Relaxed structures from a DFT study of interstitial Mo in SnO2 (P42/mnm)

They can include metastable forms and reference structures, such as a clean host or a free molecule. Learned potentials proposed many of the starting structures, and made any amorphous part.

A periodic cell (MoO48Sn24, charge +2, net moment 2 μB), relaxed in HSE06:
73
Lattice="9.5187 0 0 0 9.5187 0 0 0 9.6027" pbc="T T T"
O 3.158 8.289 0.152
Mo 2.362 0.31 1.589
O 8.578 0.941 1.588
O 4.269 0.969 1.589
Sn 7.136 2.408 1.588
Sn 2.517 2.843 1.588
O 5.602 3.776 1.589
O 0.888 3.942 1.588
O 3.842 5.619 1.588
O 8.661 5.726 1.588
Sn 2.336 6.943 1.589
Sn 7.165 7.064 1.588
O 5.71 8.447 1.588
O 0.774 8.543 1.588
O 3.157 8.29 3.025
O 1.446 1.234 3.242
O 6.354 1.416 3.222
O 8.024 3.35 3.186
Sn 4.815 4.775 3.231
Sn 9.479 4.767 3.226
O 6.279 6.146 3.196
O 1.484 6.187 3.227
O 7.965 8.049 3.213
Sn 4.978 9.461 3.225
O 3.284 3.417 3.322
Sn 9.32 9.513 3.258
O 3.907 0.922 4.737
Sn 2.376 2.3 4.802
Sn 7.138 2.427 4.819
O 0.896 3.747 4.762
O 5.644 3.83 4.821
O 8.649 5.689 4.822
O 3.881 5.81 4.765
Sn 7.14 7.07 4.824
Sn 2.356 7.192 4.798
O 0.819 8.519 4.784
O 5.648 8.496 4.837
O 8.577 0.959 4.854
Sn 4.752 0.028 6.391
O 1.502 1.356 6.389
O 6.215 1.461 6.39
O 3.253 3.301 6.39
O 8.058 3.347 6.389
Sn 0.072 4.718 6.389
Sn 4.683 4.78 6.39
O 6.228 6.139 6.389
O 1.523 6.172 6.389
O 8.017 8.052 6.389
O 3.232 8.153 6.389
Sn 9.5 9.476 6.389
O 8.578 0.96 7.925
O 5.649 8.496 7.944
O 3.905 0.922 8.043
Sn 2.375 2.299 7.977
Sn 7.138 2.427 7.96
O 0.897 3.748 8.017
O 5.644 3.83 7.958
O 8.649 5.689 7.957
O 3.88 5.809 8.014
Sn 7.14 7.071 7.954
Sn 2.356 7.192 7.979
O 0.818 8.518 7.995
O 1.444 1.236 9.539
O 3.284 3.418 9.457
Sn 4.816 4.775 9.548
Sn 9.321 9.513 9.521
O 6.352 1.417 9.558
O 8.025 3.35 9.592
Sn 9.479 4.767 9.552
O 6.28 6.145 9.583
O 1.485 6.187 9.552
O 7.965 8.049 9.566
Sn 4.977 9.461 9.554

A periodic cell (MoO48Sn24, charge +3, net moment 1 μB), relaxed in HSE06:
73
Lattice="9.5187 0 0 0 9.5187 0 0 0 9.6027" pbc="T T T"
Mo 2.819 0.048 0
Sn 9.361 0.025 0.001
O 6.318 1.487 0
O 1.462 1.562 -0.001
O 8.12 3.227 0
O 3.329 3.307 0
Sn 9.457 4.725 0
Sn 4.798 4.755 0
O 1.341 6.174 0
O 6.149 6.32 0
O 3.325 7.69 0
O 7.956 8.095 0
Sn 5.372 9.287 -0.001
O 1.208 8.74 1.402
O 3.575 0.878 1.596
O 8.592 0.888 1.632
Sn 7.161 2.413 1.636
O 0.913 3.93 1.625
O 5.744 3.875 1.595
O 3.804 5.554 1.627
O 8.55 5.611 1.603
Sn 2.321 6.915 1.647
Sn 2.363 2.584 1.669
Sn 7.179 7.056 1.652
O 5.814 8.58 1.768
O 3.312 7.993 3.148
Sn 0.059 0.027 3.215
O 1.406 1.548 3.192
O 6.124 1.472 3.162
O 8.077 3.236 3.235
Sn 9.461 4.742 3.243
Sn 4.816 4.756 3.229
O 6.231 6.238 3.239
O 8.216 8.003 3.173
Sn 4.709 9.494 3.226
O 3.367 3.288 3.25
O 1.363 6.242 3.253
O 3.758 0.859 4.801
O 8.553 0.853 4.801
Sn 7.095 2.301 4.801
Sn 2.36 2.385 4.801
O 5.728 3.829 4.801
O 0.936 3.866 4.801
O 3.842 5.669 4.802
O 8.532 5.652 4.801
Sn 2.416 7.143 4.802
Sn 7.189 7.202 4.801
O 5.709 8.629 4.801
O 1.026 8.668 4.801
O 1.363 6.242 6.35
Sn 0.059 0.026 6.388
O 1.407 1.547 6.41
O 6.124 1.473 6.44
O 8.077 3.236 6.368
O 3.369 3.287 6.352
Sn 9.461 4.742 6.36
Sn 4.817 4.756 6.374
O 6.232 6.238 6.364
O 8.217 8.002 6.429
Sn 4.71 9.494 6.377
O 3.311 7.993 6.456
O 5.816 8.582 7.833
Sn 2.363 2.586 7.933
O 3.573 0.879 8.007
O 8.593 0.888 7.97
Sn 7.161 2.412 7.967
O 0.913 3.93 7.978
O 5.745 3.875 8.008
O 3.805 5.554 7.976
O 8.55 5.611 8
Sn 2.321 6.915 7.957
Sn 7.179 7.056 7.951
O 1.208 8.74 8.2

A periodic cell (MoO48Sn24, charge +6), relaxed in DD-RSH-CAM:
73
Lattice="9.5187 0 0 0 9.5187 0 0 0 9.6027" pbc="T T T"
O 3.286 3.271 0.038
Sn 4.796 4.676 0.013
Sn 0.03 4.777 0.011
O 6.279 6.119 0.024
O 3.304 8.05 0.018
Sn 9.517 9.453 0.038
O 1.475 1.384 0.118
O 8.118 3.33 0.107
O 1.491 6.178 0.131
O 8.089 7.963 0.13
O 3.922 0.874 1.648
O 8.61 0.954 1.607
Sn 2.557 2.297 1.619
Sn 7.05 2.281 1.552
O 5.742 3.783 1.649
O 3.976 5.613 1.64
Sn 2.643 7.079 1.607
Sn 6.925 7.119 1.6
O 5.635 8.595 1.632
O 0.92 3.798 1.764
O 0.811 8.438 1.874
O 8.822 5.649 1.959
O 8.224 3.208 3.25
Mo 0.072 4.263 3.248
Sn 9.515 0.374 3.25
O 6.31 1.436 3.251
O 1.515 1.585 3.251
O 3.359 3.254 3.25
Sn 4.827 4.659 3.251
O 1.688 6.048 3.252
O 6.251 6.159 3.251
Sn 0.057 7.093 3.255
O 3.366 8.027 3.251
O 7.918 8.101 3.251
Sn 4.803 9.516 3.251
O 8.818 5.653 4.549
O 0.812 8.441 4.631
O 0.919 3.803 4.735
O 3.921 0.874 4.854
O 8.61 0.955 4.894
Sn 2.556 2.298 4.881
O 5.742 3.784 4.853
O 3.977 5.612 4.861
Sn 2.646 7.079 4.896
Sn 6.925 7.117 4.903
O 5.635 8.594 4.87
Sn 7.05 2.282 4.95
O 1.474 1.385 6.382
O 8.119 3.329 6.394
O 1.492 6.18 6.371
O 8.087 7.964 6.373
O 6.25 1.411 6.527
O 3.284 3.272 6.463
Sn 4.796 4.676 6.489
Sn 0.029 4.779 6.487
O 6.278 6.119 6.48
O 3.306 8.051 6.484
Sn 4.772 9.503 6.504
Sn 9.517 9.453 6.463
O 3.82 0.888 8.052
O 8.64 0.886 8.052
Sn 2.344 2.307 8.052
Sn 7.235 2.388 8.051
O 0.927 3.81 8.05
O 5.739 3.784 8.052
O 3.852 5.627 8.052
O 8.657 5.7 8.052
Sn 2.384 7.07 8.052
Sn 7.174 7.122 8.053
O 0.899 8.511 8.052
O 5.708 8.544 8.053
O 6.25 1.411 9.577
Sn 4.771 9.503 9.601

A periodic cell (MoO48Sn24, charge +5, net moment 1 μB), relaxed in DD-RSH-CAM:
73
Lattice="9.5187 0 0 0 9.5187 0 0 0 9.6027" pbc="T T T"
O 7.966 3.486 0.197
O 6.438 6.259 0.239
O 8.539 0.688 1.568
O 3.909 0.973 1.569
Sn 7.123 2.049 1.569
Sn 2.429 2.388 1.569
O 5.562 3.824 1.569
O 1 3.873 1.569
Sn 7.197 4.879 1.568
O 3.866 5.747 1.569
O 8.875 5.856 1.568
Sn 2.444 7.249 1.569
Mo 7.288 7.735 1.569
O 0.954 8.639 1.568
O 5.807 8.802 1.569
O 7.966 3.487 2.939
O 6.439 6.26 2.897
Sn 0.149 0.067 3.209
Sn 4.711 0.083 3.235
O 1.506 1.516 3.163
O 6.228 1.481 3.225
O 3.263 3.327 3.189
Sn 0.273 4.816 3.218
Sn 4.569 4.807 3.218
O 1.604 6.288 3.183
O 3.347 8.132 3.169
O 8.065 8.122 3.167
O 8.622 1.025 4.713
O 5.713 3.953 4.698
O 8.65 5.713 4.701
O 5.724 8.582 4.729
O 3.879 0.969 4.816
Sn 2.406 2.391 4.812
Sn 7.14 2.466 4.784
O 0.942 3.845 4.806
O 3.902 5.793 4.797
Sn 7.176 7.132 4.796
Sn 2.422 7.238 4.804
O 0.917 8.643 4.791
Sn 4.849 0.01 6.37
Sn 9.484 0.084 6.37
O 1.46 1.491 6.37
O 6.255 1.519 6.37
O 3.343 3.352 6.37
O 8.046 3.4 6.37
Sn 0.02 4.836 6.37
Sn 4.797 4.791 6.37
O 6.287 6.207 6.37
O 1.49 6.277 6.37
O 3.352 8.132 6.37
O 8.073 8.097 6.37
O 3.879 0.968 7.923
Sn 2.406 2.39 7.928
O 0.943 3.844 7.934
O 3.902 5.793 7.942
Sn 7.175 7.131 7.944
Sn 2.422 7.238 7.935
O 0.918 8.643 7.949
O 8.621 1.024 8.027
Sn 7.139 2.466 7.956
O 5.713 3.952 8.042
O 8.651 5.715 8.039
O 5.724 8.581 8.011
Sn 0.149 0.067 9.53
Sn 4.712 0.082 9.505
O 6.228 1.481 9.515
Sn 0.274 4.816 9.522
Sn 4.569 4.807 9.522
O 1.507 1.516 9.576
O 3.263 3.327 9.551
O 1.605 6.287 9.556
O 3.347 8.132 9.57
O 8.062 8.123 9.574

A periodic cell (MoO48Sn24, charge +4, net moment 2 μB), relaxed in DD-RSH-CAM:
73
Lattice="9.5187 0 0 0 9.5187 0 0 0 9.6027" pbc="T T T"
O 1.419 1.378 0.002
O 3.153 3.223 0.012
O 1.504 6.151 0.011
O 3.226 8.006 0.004
O 8.025 8.046 0.049
Sn 0.037 9.441 0.042
Sn 4.624 9.456 0.023
Sn 0.176 4.675 0.069
Sn 4.486 4.691 0.054
O 5.602 3.781 1.537
O 5.639 8.463 1.544
O 3.824 0.851 1.62
O 8.555 0.922 1.557
Sn 2.341 2.263 1.636
Sn 7.082 2.352 1.615
O 8.591 5.598 1.556
O 3.809 5.665 1.64
Sn 7.136 7.049 1.615
Sn 2.328 7.11 1.635
O 0.854 8.53 1.631
O 0.87 3.712 1.655
O 1.411 1.363 3.197
O 6.183 1.378 3.181
O 3.263 3.228 3.202
O 7.957 3.28 3.213
Sn 4.729 4.67 3.201
Sn 9.462 4.701 3.21
O 1.412 6.144 3.206
O 6.234 6.091 3.193
O 3.268 8.009 3.193
O 8.01 7.995 3.2
Sn 4.767 9.399 3.19
Sn 9.428 9.491 3.195
O 3.824 0.846 4.762
O 8.568 0.922 4.823
Sn 2.338 2.259 4.766
Sn 7.05 2.311 4.784
O 0.855 3.706 4.772
O 3.819 5.665 4.766
Sn 7.128 7.038 4.78
Sn 2.341 7.114 4.766
O 5.623 8.431 4.826
O 0.86 8.526 4.758
O 5.604 3.776 4.856
O 8.574 5.579 4.864
O 6.215 1.276 6.345
O 8.023 8.034 6.335
Sn 0.03 9.432 6.341
O 1.414 1.373 6.395
O 3.159 3.223 6.385
Sn 0.168 4.688 6.352
Sn 4.507 4.686 6.35
O 1.503 6.157 6.387
O 3.237 8.008 6.395
Sn 4.647 9.454 6.356
O 7.848 3.319 6.622
O 6.314 5.998 6.631
O 8.529 0.735 7.986
O 3.796 0.87 7.992
Mo 7.062 1.899 8.001
Sn 2.317 2.256 7.996
O 5.446 3.627 8.003
O 0.882 3.749 8.001
Sn 7.102 4.657 8.045
O 3.776 5.62 8.001
O 8.73 5.72 8.005
Sn 2.343 7.123 7.998
Sn 7.139 7.474 7.995
O 0.845 8.514 7.997
O 5.578 8.624 8.005
O 6.304 6.013 9.399
O 7.934 3.362 9.464
O 6.182 1.379 9.585

A periodic cell (MoO48Sn24, charge +3, net moment 3 μB), relaxed in DD-RSH-CAM:
73
Lattice="9.5187 0 0 0 9.5187 0 0 0 9.6027" pbc="T T T"
O 6.348 1.461 0
O 3.336 3.297 0
O 8.102 3.268 0
Sn 4.813 4.744 0
Sn 9.496 4.753 0
O 1.453 6.2 0
O 6.206 6.229 0
O 3.482 7.815 0.002
O 7.96 8.037 0
Sn 5.135 9.438 0.001
Mo 2.395 9.508 0
O 3.741 0.797 1.431
O 1.052 8.699 1.433
Sn 7.158 2.437 1.637
Sn 2.39 2.549 1.641
O 5.718 3.85 1.602
O 0.943 3.928 1.622
O 3.846 5.568 1.621
O 8.591 5.647 1.602
Sn 2.4 6.948 1.643
Sn 7.153 7.061 1.637
O 8.559 0.913 1.664
O 5.751 8.584 1.666
Sn 0.048 0.007 3.211
O 1.485 1.478 3.157
O 6.156 1.467 3.172
O 3.369 3.263 3.23
O 8.074 3.27 3.231
Sn 4.813 4.745 3.231
Sn 9.495 4.753 3.231
O 1.42 6.234 3.231
O 6.234 6.227 3.23
O 3.306 8.018 3.159
O 8.154 8.029 3.173
Sn 4.742 9.489 3.212
O 3.796 0.859 4.801
O 8.607 0.892 4.801
Sn 7.121 2.32 4.801
Sn 2.38 2.363 4.801
O 0.941 3.834 4.801
O 5.72 3.823 4.801
O 3.849 5.662 4.801
O 8.588 5.674 4.801
Sn 2.411 7.133 4.802
Sn 7.187 7.178 4.801
O 0.995 8.638 4.801
O 5.701 8.605 4.802
Sn 0.048 0.008 6.39
O 1.484 1.479 6.443
O 6.155 1.468 6.431
O 3.369 3.263 6.371
O 8.074 3.27 6.372
Sn 4.813 4.744 6.372
Sn 9.495 4.753 6.372
O 1.42 6.234 6.373
O 6.234 6.228 6.373
O 3.305 8.018 6.446
O 8.153 8.03 6.43
Sn 4.741 9.49 6.392
O 8.558 0.913 7.937
O 5.75 8.584 7.939
Sn 7.157 2.437 7.966
Sn 2.39 2.549 7.96
O 5.718 3.85 8.001
O 0.943 3.929 7.981
O 3.847 5.569 7.981
O 8.591 5.648 8.001
Sn 2.4 6.948 7.962
Sn 7.152 7.061 7.966
O 3.739 0.799 8.169
O 1.049 8.7 8.171
Sn 9.174 0.059 9.602
O 1.308 1.681 9.601

A periodic cell (MoO48Sn24, charge +2, net moment 2 μB), relaxed in DD-RSH-CAM:
73
Lattice="9.5187 0 0 0 9.5187 0 0 0 9.6027" pbc="T T T"
O 3.16 8.285 0.159
Mo 2.361 0.321 1.589
O 4.262 0.94 1.589
O 8.567 0.924 1.588
Sn 7.145 2.41 1.588
Sn 2.503 2.858 1.588
O 5.627 3.8 1.588
O 0.894 3.973 1.588
O 3.835 5.606 1.588
O 8.633 5.705 1.588
Sn 2.349 6.947 1.589
Sn 7.16 7.067 1.588
O 5.744 8.476 1.589
O 0.781 8.56 1.588
O 3.16 8.285 3.018
O 6.338 1.438 3.219
O 8.041 3.334 3.19
Sn 4.817 4.774 3.232
Sn 9.473 4.774 3.228
O 1.473 6.205 3.22
O 6.26 6.166 3.199
O 7.985 8.028 3.215
Sn 4.978 9.469 3.223
O 1.445 1.222 3.254
O 3.296 3.402 3.315
Sn 9.325 9.504 3.259
O 3.903 0.912 4.744
O 8.563 0.937 4.849
Sn 2.377 2.299 4.803
Sn 7.139 2.422 4.819
O 0.908 3.766 4.76
O 5.657 3.844 4.82
O 8.632 5.673 4.823
O 3.863 5.787 4.766
Sn 7.139 7.074 4.825
Sn 2.35 7.185 4.801
O 0.827 8.527 4.792
O 5.666 8.52 4.831
Sn 4.753 0.025 6.39
O 1.486 1.377 6.389
O 6.211 1.47 6.39
O 3.264 3.286 6.39
O 8.067 3.327 6.389
Sn 0.066 4.715 6.389
Sn 4.688 4.777 6.39
O 1.502 6.185 6.389
O 6.213 6.16 6.389
O 8.024 8.037 6.389
O 3.248 8.127 6.389
Sn 9.497 9.476 6.389
O 8.563 0.938 7.93
O 5.666 8.52 7.949
O 3.902 0.912 8.036
Sn 2.377 2.299 7.976
Sn 7.139 2.421 7.96
O 0.908 3.767 8.018
O 5.657 3.844 7.958
O 8.632 5.673 7.956
O 3.863 5.786 8.013
Sn 7.139 7.074 7.954
Sn 2.349 7.185 7.977
O 0.827 8.526 7.986
O 1.444 1.223 9.526
O 3.295 3.403 9.464
Sn 4.817 4.774 9.547
Sn 9.325 9.504 9.52
O 6.337 1.438 9.56
O 8.041 3.334 9.589
Sn 9.473 4.774 9.55
O 1.474 6.205 9.559
O 6.26 6.166 9.58
O 7.985 8.028 9.564
Sn 4.977 9.469 9.556

A periodic cell (MoO48Sn24, charge +3, net moment 1 μB), relaxed in DD-RSH-CAM:
73
Lattice="9.5187 0 0 0 9.5187 0 0 0 9.6027" pbc="T T T"
Mo 2.817 0.047 0
Sn 9.363 0.014 -0.001
O 6.356 1.478 0
O 1.478 1.557 -0.001
O 3.308 3.317 0
O 8.099 3.259 0
Sn 4.797 4.747 0
Sn 9.461 4.735 0
O 1.373 6.15 0
O 6.18 6.286 0
O 3.308 7.705 0
O 7.949 8.096 0
Sn 5.381 9.312 -0.001
O 1.2 8.731 1.399
O 3.569 0.88 1.598
O 8.609 0.897 1.626
Sn 7.17 2.423 1.637
O 0.891 3.909 1.625
O 5.723 3.854 1.597
O 3.828 5.572 1.625
O 8.574 5.633 1.605
Sn 2.331 6.915 1.646
Sn 2.355 2.582 1.674
Sn 7.176 7.052 1.654
O 5.792 8.567 1.754
Sn 0.048 0.033 3.219
O 1.414 1.537 3.2
O 6.146 1.457 3.16
O 3.345 3.303 3.248
O 8.062 3.253 3.235
Sn 9.465 4.745 3.242
Sn 4.811 4.754 3.23
O 1.387 6.227 3.247
O 6.243 6.224 3.237
O 3.303 8 3.155
O 8.189 8.022 3.174
Sn 4.713 9.492 3.23
O 3.778 0.873 4.801
O 8.562 0.873 4.802
Sn 7.093 2.312 4.802
Sn 2.361 2.39 4.801
O 5.707 3.817 4.801
O 0.92 3.857 4.802
O 3.853 5.677 4.801
O 8.556 5.668 4.801
Sn 2.41 7.138 4.802
Sn 7.186 7.188 4.801
O 5.698 8.614 4.801
O 0.999 8.653 4.801
Sn 0.048 0.033 6.385
O 1.415 1.536 6.402
O 6.145 1.458 6.444
O 3.345 3.302 6.355
O 8.062 3.253 6.368
Sn 9.465 4.745 6.361
Sn 4.812 4.754 6.373
O 1.387 6.227 6.356
O 6.243 6.224 6.366
O 3.302 8 6.449
O 8.19 8.021 6.428
Sn 4.713 9.492 6.373
O 5.793 8.567 7.848
Sn 2.355 2.582 7.929
Sn 7.177 7.051 7.948
O 3.569 0.88 8.005
O 8.609 0.898 7.977
Sn 7.171 2.423 7.966
O 0.891 3.908 7.978
O 5.723 3.854 8.007
O 3.828 5.572 7.977
O 8.574 5.633 7.997
Sn 2.331 6.916 7.957
O 1.2 8.731 8.203

A periodic cell (MoO48Sn24, charge +5, net moment 1 μB), relaxed in HSE06:
73
Lattice="9.5187 0 0 0 9.5187 0 0 0 9.6027" pbc="T T T"
O 7.982 3.478 0.188
O 6.417 6.257 0.232
O 8.539 0.684 1.569
O 3.914 0.985 1.568
Sn 7.109 2.038 1.569
Sn 2.435 2.396 1.569
O 5.554 3.792 1.569
O 0.989 3.869 1.569
Sn 7.198 4.872 1.568
O 3.875 5.758 1.569
O 8.875 5.892 1.568
Sn 2.44 7.245 1.569
Mo 7.292 7.735 1.569
O 0.95 8.63 1.568
O 5.802 8.806 1.569
O 7.982 3.479 2.949
O 6.417 6.258 2.904
Sn 0.15 0.06 3.211
Sn 4.705 0.086 3.236
O 1.51 1.514 3.16
O 6.225 1.477 3.236
O 3.261 3.339 3.193
Sn 0.273 4.808 3.222
Sn 4.574 4.822 3.221
O 1.611 6.278 3.186
O 3.343 8.135 3.168
O 8.07 8.123 3.182
O 8.624 1.03 4.71
O 5.725 3.958 4.694
O 8.645 5.712 4.696
O 5.72 8.576 4.725
O 3.881 0.976 4.823
Sn 2.406 2.39 4.812
Sn 7.15 2.473 4.782
O 0.935 3.831 4.814
O 3.912 5.81 4.807
Sn 7.168 7.128 4.796
Sn 2.422 7.24 4.807
O 0.912 8.632 4.797
Sn 4.859 0.011 6.37
Sn 9.477 0.085 6.37
O 1.459 1.482 6.37
O 6.26 1.522 6.37
O 3.343 3.356 6.37
O 8.049 3.411 6.37
Sn 0.02 4.841 6.37
Sn 4.798 4.783 6.37
O 6.29 6.194 6.37
O 1.491 6.27 6.37
O 3.351 8.145 6.37
O 8.068 8.1 6.37
O 3.881 0.976 7.917
Sn 2.406 2.39 7.927
O 0.936 3.831 7.926
O 3.912 5.81 7.933
Sn 7.168 7.128 7.944
Sn 2.422 7.24 7.933
O 0.913 8.632 7.943
O 8.623 1.029 8.03
Sn 7.15 2.472 7.958
O 5.724 3.957 8.046
O 8.646 5.714 8.044
O 5.72 8.576 8.014
Sn 0.15 0.06 9.529
Sn 4.705 0.086 9.504
O 6.225 1.476 9.504
O 3.261 3.339 9.547
Sn 0.274 4.807 9.518
Sn 4.574 4.822 9.519
O 1.51 1.514 9.58
O 1.611 6.277 9.554
O 3.344 8.135 9.571
O 8.067 8.125 9.558

A periodic cell (MoO48Sn24, charge +4, net moment 2 μB), relaxed in HSE06:
73
Lattice="9.5187 0 0 0 9.5187 0 0 0 9.6027" pbc="T T T"
O 3.318 8.161 -0.001
O 8.07 8.18 0.002
O 6.35 6.171 0.135
O 7.974 3.515 0.202
O 8.719 0.926 1.6
O 3.945 1.034 1.604
Sn 7.125 2.041 1.606
Sn 2.427 2.4 1.604
O 5.559 3.781 1.599
O 0.966 3.87 1.603
Sn 7.181 4.89 1.576
O 3.899 5.79 1.602
O 8.848 5.917 1.603
Sn 2.435 7.258 1.605
Mo 7.233 7.611 1.598
O 0.933 8.62 1.606
O 5.738 8.756 1.611
O 7.967 3.525 2.987
O 6.395 6.192 3.026
Sn 0.115 0.067 3.241
O 1.552 1.487 3.208
O 3.243 3.39 3.217
O 1.622 6.266 3.219
O 3.322 8.165 3.205
O 8.054 8.227 3.237
Sn 4.73 0.082 3.256
O 6.267 1.463 3.274
Sn 0.255 4.818 3.254
Sn 4.593 4.853 3.262
O 5.696 3.928 4.74
O 8.681 5.748 4.741
O 3.919 1.011 4.843
O 8.667 1.098 4.768
Sn 2.424 2.404 4.839
Sn 7.159 2.489 4.818
O 0.924 3.825 4.842
O 3.917 5.838 4.847
Sn 7.209 7.186 4.815
Sn 2.418 7.261 4.838
O 0.912 8.648 4.836
O 5.698 8.579 4.776
Sn 4.859 0.032 6.406
Sn 9.5 0.116 6.407
O 1.507 1.482 6.407
O 6.287 1.516 6.403
O 3.338 3.389 6.4
O 8.032 3.451 6.408
Sn 4.817 4.812 6.398
Sn 0.029 4.851 6.403
O 6.333 6.212 6.395
O 1.504 6.276 6.402
O 3.33 8.184 6.405
O 8.073 8.15 6.412
O 3.907 5.835 7.944
O 3.922 1.008 7.97
Sn 2.431 2.406 7.966
Sn 7.153 2.482 7.991
O 0.928 3.825 7.961
Sn 7.193 7.165 7.988
Sn 2.415 7.26 7.967
O 0.91 8.645 7.979
O 5.706 8.58 8.041
O 8.658 1.081 8.053
O 5.685 3.917 8.057
O 8.684 5.748 8.071
O 6.267 1.454 9.542
Sn 4.584 4.859 9.533
Sn 0.128 0.069 9.576
Sn 4.725 0.075 9.56
O 1.558 1.489 9.599
O 3.24 3.393 9.59
Sn 0.266 4.814 9.551
O 1.626 6.266 9.59

A periodic cell (MoO48Sn24, charge +5, net moment 1 μB), relaxed in DD-RSH-CAM:
73
Lattice="9.5187 0 0 0 9.5187 0 0 0 9.6027" pbc="T T T"
O 7.966 3.485 0.197
O 6.434 6.258 0.232
O 8.505 0.648 1.568
O 3.916 0.98 1.568
Sn 7.115 2.052 1.569
Sn 2.433 2.393 1.569
O 5.563 3.815 1.569
O 0.999 3.873 1.569
Sn 7.199 4.889 1.568
O 3.87 5.747 1.569
O 8.885 5.866 1.568
Sn 2.445 7.249 1.569
Mo 7.305 7.756 1.569
O 0.952 8.642 1.568
O 5.801 8.801 1.569
O 7.966 3.486 2.94
O 6.435 6.26 2.905
Sn 0.151 0.068 3.212
Sn 4.71 0.082 3.235
O 1.508 1.516 3.159
O 6.229 1.477 3.229
O 3.259 3.334 3.19
Sn 0.273 4.816 3.216
Sn 4.574 4.811 3.219
O 1.611 6.284 3.183
O 3.341 8.138 3.169
O 8.07 8.122 3.177
O 8.626 1.027 4.713
O 5.708 3.945 4.7
O 8.656 5.716 4.702
O 5.72 8.579 4.728
O 3.879 0.971 4.817
Sn 2.407 2.393 4.812
Sn 7.141 2.466 4.784
O 0.941 3.842 4.806
O 3.904 5.797 4.8
Sn 7.171 7.127 4.797
Sn 2.422 7.237 4.805
O 0.917 8.641 4.793
Sn 4.851 0.012 6.37
Sn 9.482 0.082 6.37
O 1.463 1.486 6.37
O 6.257 1.518 6.37
O 3.339 3.353 6.37
O 8.047 3.401 6.37
Sn 0.023 4.836 6.37
Sn 4.793 4.788 6.37
O 6.287 6.2 6.37
O 1.493 6.275 6.37
O 3.348 8.139 6.37
O 8.069 8.096 6.37
O 3.879 0.971 7.922
Sn 2.407 2.392 7.927
O 0.942 3.842 7.934
O 3.904 5.797 7.939
Sn 7.171 7.126 7.943
Sn 2.422 7.237 7.934
O 0.917 8.641 7.947
O 8.626 1.026 8.027
Sn 7.141 2.466 7.955
O 5.707 3.945 8.039
O 8.656 5.717 8.037
O 5.719 8.578 8.011
Sn 0.151 0.068 9.528
Sn 4.71 0.082 9.504
O 6.229 1.477 9.511
O 3.259 3.334 9.55
Sn 0.274 4.816 9.523
Sn 4.574 4.811 9.521
O 1.508 1.516 9.581
O 1.611 6.284 9.557
O 3.341 8.138 9.57
O 8.067 8.123 9.564

A periodic cell (MoO48Sn24, charge +3, net moment 3 μB), relaxed in DD-RSH-CAM:
73
Lattice="9.5187 0 0 0 9.5187 0 0 0 9.6027" pbc="T T T"
Sn 0.19 0.021 0.04
Sn 4.59 0.01 0.04
O 1.568 1.468 0.023
O 3.292 3.335 0
Sn 0.081 4.772 0.038
Sn 4.701 4.777 0.038
O 1.488 6.215 0
O 3.213 8.081 0.022
O 8.075 3.37 0.062
O 6.225 6.18 0.061
O 8.638 0.923 1.557
O 3.874 0.988 1.629
Sn 2.395 2.437 1.631
Sn 7.17 2.361 1.609
O 5.675 3.777 1.573
O 0.913 3.856 1.63
O 3.868 5.694 1.629
O 8.624 5.772 1.572
Sn 2.385 7.114 1.63
Sn 7.13 7.189 1.608
O 0.906 8.562 1.629
O 5.662 8.627 1.556
Sn 0.002 0.028 3.201
Sn 4.778 0.001 3.201
O 6.281 1.42 3.201
O 1.475 1.468 3.201
O 3.319 3.337 3.201
O 8.053 3.321 3.202
Sn 4.816 4.742 3.201
Sn 9.484 4.807 3.201
O 1.462 6.212 3.201
O 6.247 6.229 3.2
O 3.306 8.081 3.201
O 8.018 8.129 3.201
O 8.637 0.922 4.845
O 3.874 0.987 4.773
Sn 2.396 2.436 4.771
Sn 7.169 2.36 4.794
O 5.676 3.778 4.829
O 0.913 3.855 4.772
O 3.868 5.694 4.772
O 8.624 5.772 4.829
Sn 2.385 7.113 4.771
Sn 7.13 7.188 4.793
O 0.907 8.562 4.773
O 5.662 8.626 4.845
O 8.075 3.369 6.341
O 6.224 6.179 6.34
Sn 0.191 0.021 6.361
Sn 4.591 0.01 6.362
O 1.568 1.468 6.379
O 3.293 3.334 6.402
Sn 0.081 4.771 6.364
Sn 4.701 4.777 6.364
O 1.489 6.214 6.402
O 3.213 8.081 6.379
O 6.341 1.36 6.573
O 7.958 8.187 6.574
Mo 7.15 0.015 8.002
O 3.84 0.956 8.002
O 8.835 1.096 8.002
Sn 2.393 2.433 8.002
Sn 7.217 2.758 8.003
O 0.911 3.827 8.002
O 5.681 3.973 8.003
O 8.619 5.576 8.002
O 3.87 5.722 8.002
Sn 7.082 6.792 8.002
Sn 2.387 7.117 8.002
O 5.465 8.453 8.002
O 0.941 8.593 8.002
O 6.341 1.362 9.431
O 7.959 8.189 9.431
